Pb4HgS5 (I4/mmm)

Pb4HgS5 was built from Pb4HgTe5 (I4/mmm) by replacing Te by S.

The geometry is from r2SCAN (VASP, 450 eV cutoff) under symmetry constraints. Single-point runs followed with the hybrid HSE06 (VASP). Values from PBEsol (VASP) and the machine-learned potential PET-MAD-S 1.6 follow a separate relaxation.

Computing times, on virtual CPUs of a shared Intel Xeon server
Method | k-points | One run
r2SCAN (VASP) | 8×8×8 | 2.7 min on 6 CPUs
PBEsol (VASP) | 8×8×8 | 3.3 min on 2 CPUs
OFR2 (VASP) | 8×8×8 | 2.4 min on 4 CPUs
HSE06 (VASP) | 5×5×5 | 45 min on 16 CPUs
PET-MAD-S 1.6 | n/a | under 1 s on 1 CPU
One run is the wall time to compute the 10-atom cell from scratch, at fixed geometry with those k-points, plus any analysis of its bands, orbitals and charges, which differs between methods.

A machine-learned potential finds that this structure, once disturbed, distorts and gains at least 21 meV per atom. Spin-orbit coupling is left out of the properties listed below, though the crystal holds Hg and Pb. The formation energy's elemental references include the S8 molecule.

The crystal is tetragonal (I4/mmm). Its primitive cell in POSCAR format:
Pb4HgS5
1.0
0 -4.2214 0
-4.2214 0 0
2.1107 -2.1107 -14.6026
S Hg Pb
5 1 4
Direct
0.5 0.5 0
0.0887 0.9113 0.8225
0.9113 0.0887 0.1775
0.2966 0.7034 0.4068
0.7034 0.2966 0.5932
0 0 0
0.2002 0.7998 0.5995
0.7998 0.2002 0.4005
0.4066 0.5934 0.1867
0.5934 0.4066 0.8133

Hg has 6 S at 2.59 to 2.98 Å; Pb has 6 S at 2.73 to 3.26 Å.

Property | Method and value
Band gap (eV) | r2SCAN gives 0.28, HSE06 gives 0.61, PBEsol gives 0.00
Formation energy (eV/atom) | r2SCAN gives −0.540, PBEsol gives −0.434, PET-MAD-S 1.6 gives −0.574
Volume per atom (Å³) | r2SCAN gives 26.02, PBEsol gives 24.84, PET-MAD-S 1.6 gives 26.12
Bulk modulus (GPa) | PET-MAD-S 1.6 gives 37

At 0 K, PET-MAD-S 1.6 finds it unstable, with imaginary vibration at the zone centre (down to 51i cm⁻¹).